Relaxed structures: Cr3N2

A uniaxial stress strained Cr3N2 along [1-100]. Positive strain is tensile. The atoms and the rest of the lattice relaxed, so that the only stress is the imposed one.

Cr3N2 (R-3m), relaxed in SCAN+rVV10 (VASP):
{"group": "R-3m", "cell": {"a": 2.647, "c": 21.435}, "sites": [["Cr", "3a", 0, 0, 0], ["Cr", "6c", 0, 0, 0.1188], ["N", "6c", 0, 0, 0.2717]]}

Cr3N2 (R-3m), -0.8% uniaxial strain along [1-100], relaxed in r2SCAN (our DFT code):
{"group": "C2/m", "cell": {"a": 4.556, "b": 2.657, "c": 7.336, "beta": 102.07}, "sites": [["Cr", "2a", 0, 0, 0], ["Cr", "4i", 0.1193, 0, 0.3543], ["N", "4i", 0.2279, 0.5, 0.1847]]}

Cr3N2 (R-3m), -0.8% uniaxial strain along [1-100], relaxed in PBEsol (our DFT code):
{"group": "C2/m", "cell": {"a": 4.524, "b": 2.639, "c": 7.314, "beta": 101.99}, "sites": [["Cr", "2a", 0, 0, 0], ["Cr", "4i", 0.1189, 0, 0.3543], ["N", "4i", 0.2278, 0.5, 0.1851]]}

Cr3N2 (R-3m), -0.8% uniaxial strain along [1-100], relaxed in r2SCAN+rVV10 (our DFT code):
{"group": "C2/m", "cell": {"a": 4.544, "b": 2.651, "c": 7.326, "beta": 102.07}, "sites": [["Cr", "2a", 0, 0, 0], ["Cr", "4i", 0.1196, 0, 0.3546], ["N", "4i", 0.2279, 0.5, 0.1847]]}

Cr3N2 (R-3m), -1.6% uniaxial strain along [1-100], relaxed in r2SCAN (our DFT code):
{"group": "C2/m", "cell": {"a": 4.519, "b": 2.664, "c": 7.346, "beta": 102.11}, "sites": [["Cr", "2a", 0, 0, 0], ["Cr", "4i", 0.1209, 0, 0.3544], ["N", "4i", 0.2276, 0.5, 0.1846]]}

Cr3N2 (R-3m), -1.6% uniaxial strain along [1-100], relaxed in PBEsol (our DFT code):
{"group": "C2/m", "cell": {"a": 4.488, "b": 2.645, "c": 7.323, "beta": 101.98}, "sites": [["Cr", "2a", 0, 0, 0], ["Cr", "4i", 0.12, 0, 0.3544], ["N", "4i", 0.2272, 0.5, 0.1851]]}

Cr3N2 (R-3m), -1.6% uniaxial strain along [1-100], relaxed in r2SCAN+rVV10 (our DFT code):
{"group": "C2/m", "cell": {"a": 4.508, "b": 2.657, "c": 7.336, "beta": 102.12}, "sites": [["Cr", "2a", 0, 0, 0], ["Cr", "4i", 0.1212, 0, 0.3547], ["N", "4i", 0.2277, 0.5, 0.1846]]}

Cr3N2 (R-3m), -2.4% uniaxial strain along [1-100], relaxed in r2SCAN (our DFT code):
{"group": "C2/m", "cell": {"a": 4.482, "b": 2.67, "c": 7.355, "beta": 102.18}, "sites": [["Cr", "2a", 0, 0, 0], ["Cr", "4i", 0.1228, 0, 0.3546], ["N", "4i", 0.2275, 0.5, 0.1846]]}

Cr3N2 (R-3m), -2.4% uniaxial strain along [1-100], relaxed in PBEsol (our DFT code):
{"group": "C2/m", "cell": {"a": 4.451, "b": 2.652, "c": 7.331, "beta": 102.0}, "sites": [["Cr", "2a", 0, 0, 0], ["Cr", "4i", 0.1212, 0, 0.3545], ["N", "4i", 0.2267, 0.5, 0.185]]}

Cr3N2 (R-3m), -2.4% uniaxial strain along [1-100], relaxed in r2SCAN+rVV10 (our DFT code):
{"group": "C2/m", "cell": {"a": 4.471, "b": 2.664, "c": 7.346, "beta": 102.21}, "sites": [["Cr", "2a", 0, 0, 0], ["Cr", "4i", 0.1233, 0, 0.3549], ["N", "4i", 0.2276, 0.5, 0.1846]]}

Cr3N2 (R-3m), -2.4% uniaxial strain along [1-100], relaxed in SCAN+rVV10 (VASP):
{"group": "C2/m", "cell": {"a": 4.475, "b": 2.671, "c": 7.344, "beta": 102.66}, "sites": [["Cr", "2a", 0, 0, 0], ["Cr", "4i", 0.1288, 0, 0.3571], ["N", "4i", 0.2298, 0.5, 0.1847]]}

Cr3N2 (R-3m), -2.4% uniaxial strain along [1-100], relaxed in HSE06 (our DFT code):
{"group": "C2/m", "cell": {"a": 4.433, "b": 2.643, "c": 7.323, "beta": 102.22}, "sites": [["Cr", "2a", 0, 0, 0], ["Cr", "4i", 0.1247, 0, 0.3545], ["N", "4i", 0.229, 0.5, 0.1866]]}

Cr3N2 (R-3m), -2.4% uniaxial strain along [1-100], relaxed in LDA (CP2K):
{"group": "C2/m", "cell": {"a": 4.415, "b": 2.632, "c": 7.273, "beta": 102.06}, "sites": [["Cr", "2a", 0, 0, 0], ["Cr", "4i", 0.1221, 0, 0.3551], ["N", "4i", 0.227, 0.5, 0.1851]]}

Cr3N2 (R-3m), -2.4% uniaxial strain along [1-100], other dimensions held, relaxed in r2SCAN (our DFT code):
{"group": "C2/m", "cell": {"a": 4.482, "b": 2.651, "c": 7.319, "beta": 101.78}, "sites": [["Cr", "2a", 0, 0, 0], ["Cr", "4i", 0.1193, 0, 0.355], ["N", "4i", 0.2264, 0.5, 0.1847]]}

Cr3N2 (R-3m), -2.4% uniaxial strain along [1-100], other dimensions held, relaxed in PBEsol (our DFT code):
{"group": "C2/m", "cell": {"a": 4.451, "b": 2.633, "c": 7.298, "beta": 101.73}, "sites": [["Cr", "2a", 0, 0, 0], ["Cr", "4i", 0.1192, 0, 0.355], ["N", "4i", 0.2263, 0.5, 0.1851]]}

Cr3N2 (R-3m), -2.4% uniaxial strain along [1-100], other dimensions held, relaxed in r2SCAN+rVV10 (our DFT code):
{"group": "C2/m", "cell": {"a": 4.471, "b": 2.645, "c": 7.308, "beta": 101.77}, "sites": [["Cr", "2a", 0, 0, 0], ["Cr", "4i", 0.1195, 0, 0.3552], ["N", "4i", 0.2264, 0.5, 0.1847]]}
